Crystal record: Cd5Ge3H (I4/mcm)

This crystal was modelled from Ca5Ge3H (I4/mcm) by replacing Ca by Cd.

We optimised the atoms and lattice with plane-wave PBE in VASP, keeping the symmetry. For comparison we relaxed it with the machine-learned potential PET-OMAD-S.

Computing times, on virtual CPUs of a shared server
Method | k-points | One run
PBE (VASP) | 5×5×5 | 1.7 min on 16 CPUs
r2SCAN (VASP) | 5×5×5 | 6.6 min on 8 CPUs
PET-OMAD-S | n/a | under 1 s on 1 CPU
One run is the wall time to compute the 18-atom cell from scratch, at fixed geometry with those k-points, plus any analysis of its bands, orbitals and charges, which differs between methods.

A machine-learned potential finds that this structure, once disturbed, distorts and gains at least 25 meV per atom. The density of states is a broadened average over interpolated bands, and can be 20% or more from the value at the Fermi level itself.

Property | PBE | PET-OMAD-S
Formation energy (eV/atom) | 0.233 | 0.216
Volume per atom (Å³) | 20.61 | 19.17
Density of states within 0.4 eV of E_F (states/eV per atom) | 0.34 | n/a

It has no band gap in PBE, and the states at the Fermi level are mainly Ge p and Cd s.

At 0 K, PET-OMAD-S finds it unstable, with imaginary vibration at the zone centre (down to 48i cm⁻¹). In PBE it is unstable against its elements.

The crystal is tetragonal (I4/mcm). Its primitive cell in POSCAR format:
Cd5Ge3H
1.0
-3.5867 7.2078 -3.5867
3.5867 7.2078 3.5867
3.5867 -7.2078 -3.5867
H Cd Ge
2 10 6
Direct
0.75 0.25 0.5
0.25 0.75 0.5
0 0 0
0.5 0.5 0
0.0152 0.5152 0.8414
0.6738 0.1738 0.1586
0.5152 0.6738 0.5
0.1738 0.0152 0.5
0.9848 0.4848 0.1586
0.3262 0.8262 0.8414
0.4848 0.3262 0.5
0.8262 0.9848 0.5
0.75 0.75 0
0.25 0.25 0
0.3731 0.8731 0.2461
0.6269 0.1269 0.7539
0.8731 0.6269 0.5
0.1269 0.3731 0.5